Orthorhombic Al5As3O3 from first principles

This crystal was built from Al5N3O3 (Pmm2) by replacing N by As.

The geometry is from r2SCAN (our DFT code, 500 eV cutoff) under symmetry constraints. Values from the hybrid HSE06 (our DFT code) and PBEsol (our DFT code) follow a separate relaxation.

Computing times, on virtual CPUs of a shared AMD EPYC server
Method | k-points | One run
r2SCAN (our DFT code) | 9×3×6 | 96 s on 1 CPU
PBEsol (our DFT code) | 9×3×6 | 44 s on 1 CPU
SCAN (VASP) | 9×3×6 | not given
HSE06 (our DFT code) | 9×3×6 | 86 s on 4 CPUs
LC-ωPBE (our DFT code) | 5×2×3 | 2 min on 1 CPU
One run is the wall time to compute the 11-atom cell from scratch, at fixed geometry with those k-points, plus any analysis of its bands, orbitals and charges, which differs between methods. Semilocal runs correct the energies, forces and stresses of LC-ωPBE (our DFT code) for a coarse k-mesh, and a single run's time leaves them out.

An atom moved by 0.9 Å as the cell relaxed, so its bonds may not be those that it was built with.

The crystal is orthorhombic (Pmm2). Its primitive cell in JSON:
{"lattice_angstrom": [[3.5906, 0.0, 0.0], [0.0, 10.8985, 0.0], [0.0, 0.0, 5.3856]], "species": ["As", "As", "As", "O", "O", "O", "Al", "Al", "Al", "Al", "Al"], "fractional": [[0.5, 0.0, 0.2249], [0.0, 0.2019, 0.7282], [0.0, 0.7981, 0.7282], [0.0, 0.5, 0.0243], [0.5, 0.3103, 0.2061], [0.5, 0.6897, 0.2061], [0.0, 0.0, 0.9329], [0.0, 0.3485, 0.0762], [0.0, 0.6515, 0.0762], [0.5, 0.1949, 0.4421], [0.5, 0.8051, 0.4421]]}

Method | Band gap (eV) | Formation energy (eV/atom) | Volume per atom (Å³) | Bulk modulus (GPa)
r2SCAN | 0.37 | −1.534 | 19.16 | n/a
HSE06 | 0.62 | −1.474 | 19.18 | 81
PBEsol | 0.00 | −1.347 | 19.16 | 75

In r2SCAN the gap is direct; the valence edge is mainly As p; the conduction edge is mainly Al s and Al p. LC-ωPBE typically makes a semiconductor's gap 4.5 eV too wide. The hybrid LC-ωPBE in our DFT code disagrees on the band gap, giving 5.27 eV. The machine-learned potential SevenNet-0 disagrees on the bulk modulus, giving 51 GPa.

At 0 K, r2SCAN finds no imaginary vibration at the zone centre.